Monoclinic Sn3SSeTe from first principles

This crystal was modelled from Pb3SSeTe (Imm2; itself made from PbS by substitution) by replacing Pb by Sn, then rearranging the Se and Te atoms into a pattern of space group C2.

We optimised the atoms and lattice with plane-wave PBE in VASP, keeping the symmetry. We then ran mBJ (VASP) on the result. For comparison we relaxed it with the machine-learned potential PET-OMat-S.

Computing times, on virtual CPUs of a shared server
Method | k-points | One run
PBE (VASP) | 4×4×4 | 3.7 min on 2 CPUs
mBJ (VASP) | 4×4×4 | 4.4 min on 1 CPU
B3LYP (VASP) | 2×2×2 | 4 min on 2 CPUs
PET-OMat-S | n/a | under 1 s on 1 CPU
One run is the wall time to compute the 12-atom cell from scratch, at fixed geometry with those k-points, plus any analysis of its bands, orbitals and charges, which differs between methods.

A machine-learned potential finds that this structure, once disturbed, distorts and gains at least 6 meV per atom. Spin-orbit coupling is left out of the properties listed below, though the crystal holds Te. The formation energy's elemental references include the S8 molecule.

Method | Band gap (eV) | Formation energy (eV/atom) | Volume per atom (Å³)
PBE | 0.00 | −0.350 | 29.03
mBJ | 0.18 | n/a | n/a
PET-OMat-S | n/a | −0.363 | 28.95

It has no band gap in PBE.

At 0 K, PET-OMat-S finds it unstable, with imaginary vibration at the zone centre (down to 80i cm⁻¹). In PBE another ordering, of space group C2, lies 3 meV/atom lower.

The crystal is monoclinic, C2 (No. 5), with a = 7.462 Å, b = 13.250 Å, c = 7.504 Å, β = 110.1°. Its sites are S 2b (0, 0.9191, 1/2), 2a (0, 0.4303, 0); Se 2b (0, 0.2634, 1/2), 2a (0, 0.0945, 0); Te 2a (0, 0.7486, 0), 2b (0, 0.5962, 1/2); Sn 4c (0.231, 0.2520, 0.244), 4c (0.254, 0.5614, 0.238), 4c (0.254, 0.4106, 0.734). Sn has 2 S at 2.74 to 3.20, 2 Se at 2.86 to 3.45 and 2 Te at 3.05 to 3.26 Å.